Relaxed structures: VPt3S4Se4

Sheets with different numbers of layers were taken from layered VPt3S4Se4, stacked as in the bulk. Each sheet stands free in vacuum, and its atoms and in-plane lattice relaxed.

VPt3S4Se4 (Pm), spin-polarized, relaxed in rVV10 (our DFT code):
{"group": "Pm", "cell": {"a": 8.121, "b": 3.664, "c": 8.254, "beta": 98.16}, "sites": [["Pt", "1a", 0.9937, 0, 0.9929], ["Pt", "1b", 0.2647, 0.5, 0.7264], ["Pt", "1b", 0.7467, 0.5, 0.2562], ["S", "1a", 0.5492, 0, 0.2417], ["S", "1a", 0.9471, 0, 0.2779], ["S", "1b", 0.2906, 0.5, 0.4319], ["S", "1b", 0.7925, 0.5, 0.9661], ["Se", "1a", 0.0405, 0, 0.6907], ["Se", "1a", 0.4874, 0, 0.8144], ["Se", "1b", 0.2124, 0.5, 0.0261], ["Se", "1b", 0.7065, 0.5, 0.5537], ["V", "1a", 0.4686, 0, 0.5222]]}

VPt3S4Se4 (Pm), spin-polarized, relaxed in r2SCAN+D3(BJ) (our DFT code):
{"group": "Pm", "cell": {"a": 8.031, "b": 3.591, "c": 8.199, "beta": 96.35}, "sites": [["Pt", "1a", 0.9921, 0, 0.9905], ["Pt", "1b", 0.2661, 0.5, 0.7292], ["Pt", "1b", 0.7462, 0.5, 0.2546], ["S", "1a", 0.5512, 0, 0.2433], ["S", "1a", 0.9443, 0, 0.2718], ["S", "1b", 0.2916, 0.5, 0.4387], ["S", "1b", 0.7933, 0.5, 0.967], ["Se", "1a", 0.0466, 0, 0.6932], ["Se", "1a", 0.4833, 0, 0.8144], ["Se", "1b", 0.2074, 0.5, 0.023], ["Se", "1b", 0.7057, 0.5, 0.5493], ["V", "1a", 0.4722, 0, 0.5249]]}

A sheet of VPt3S4Se4 (Pm), 1 layer, spin-polarized, relaxed in HSE06+D3 (VASP):
12
Lattice="11.9696 0 0 0 3.5543 0 0 0 16.1064" pbc="T T F"
Se 7.966 0 6.502
Se 5.09 1.777 6.766
Se 10.907 1.777 6.833
S 1.988 0 6.939
Pt 3.041 1.777 8.123
Pt 8.766 1.777 8.108
V 6.283 0 8.173
Pt 11.967 0 8.191
S 4.098 0 9.261
S 0.998 1.777 9.418
Se 9.816 0 9.483
S 6.881 1.777 9.621

A sheet of VPt3S4Se4 (Pm), 1 layer, spin-polarized, relaxed in rVV10 (our DFT code):
12
Lattice="12.2818 0 0 0 3.6098 0 0 0 16.1064" pbc="T T F"
Se 8.152 0 6.465
Se 5.22 1.805 6.727
Se 11.185 1.805 6.8
S 2.032 0 6.897
Pt 3.122 1.805 8.116
Pt 8.996 1.805 8.118
Pt 0.004 0 8.197
V 6.446 0 8.183
S 4.211 0 9.285
Se 10.102 0 9.547
S 1.04 1.805 9.459
S 7.04 1.805 9.625

A sheet of VPt3S4Se4 (Pm), 1 layer, spin-polarized, relaxed in r2SCAN+D3(BJ) (our DFT code):
12
Lattice="12.0487 0 0 0 3.5582 0 0 0 16.1064" pbc="T T F"
Se 8.027 0 6.486
Se 5.109 1.779 6.756
Se 10.982 1.779 6.823
S 1.995 0 6.928
Pt 3.059 1.779 8.128
Pt 8.827 1.779 8.109
V 6.326 0 8.163
Pt 12.047 0 8.195
S 4.122 0 9.28
S 1.01 1.779 9.439
Se 9.891 0 9.5
S 6.922 1.779 9.611

A sheet of VPt3S4Se4 (Pm), 2 layers, spin-polarized, relaxed in HSE06+D3 (VASP):
24
Lattice="11.9872 0 0 0 3.565 0 0 0 21.469" pbc="T T F"
Se 8.016 0 6.406
Se 5.107 1.782 6.652
Se 10.94 1.782 6.802
S 1.991 0 6.871
V 6.319 0 8.046
Pt 3.066 1.782 8.034
Pt 8.792 1.782 8.046
Pt 0.009 0 8.153
S 4.143 0 9.136
S 1.032 1.782 9.344
Se 9.832 0 9.435
S 6.875 1.782 9.498
Se 1.905 0 11.96
Se 10.983 1.782 12.2
Se 4.82 1.782 12.295
S 7.886 0 12.402
V 0.203 0 13.603
Pt 5.886 0 13.636
Pt 2.677 1.782 13.567
Pt 8.937 1.782 13.562
S 10.001 0 14.695
Se 3.74 0 14.937
S 6.896 1.782 14.859
S 0.778 1.782 15.051

A sheet of VPt3S4Se4 (Pm), 2 layers, spin-polarized, relaxed in rVV10 (our DFT code):
24
Lattice="12.3145 0 0 0 3.636 0 0 0 21.469" pbc="T T F"
Se 8.2 0 6.421
Se 5.24 1.818 6.662
Se 11.208 1.818 6.82
S 2.034 0 6.867
V 6.483 0 8.099
Pt 3.143 1.818 8.068
Pt 9.014 1.818 8.116
Pt 0.002 0 8.197
S 4.249 0 9.202
S 1.062 1.818 9.411
Se 10.121 0 9.547
S 7.016 1.818 9.558
Se 1.943 0 11.902
Se 11.296 1.818 12.125
Se 4.956 1.818 12.2
S 8.119 0 12.306
Pt 2.76 1.818 13.538
Pt 9.194 1.818 13.505
V 0.221 0 13.596
Pt 6.067 0 13.572
S 10.287 0 14.676
S 7.106 1.818 14.835
Se 3.893 0 14.942
S 0.789 1.818 15.025

A sheet of VPt3S4Se4 (Pm), 2 layers, spin-polarized, relaxed in r2SCAN+D3(BJ) (our DFT code):
24
Lattice="12.0673 0 0 0 3.5746 0 0 0 21.469" pbc="T T F"
Se 8.074 0 6.433
Se 5.125 1.787 6.681
Se 11.009 1.787 6.836
S 1.998 0 6.895
V 6.358 0 8.076
Pt 3.082 1.787 8.075
Pt 8.85 1.787 8.09
Pt 0.006 0 8.197
S 4.165 0 9.189
S 1.04 1.787 9.396
Se 9.907 0 9.494
S 6.91 1.787 9.529
Se 1.922 0 11.919
Se 4.853 1.787 12.237
Se 11.053 1.787 12.157
S 7.942 0 12.344
Pt 2.696 1.787 13.535
Pt 8.997 1.787 13.521
V 0.209 0 13.571
Pt 5.929 0 13.586
S 10.065 0 14.674
S 6.948 1.787 14.828
Se 3.785 0 14.912
S 0.783 1.787 15.016
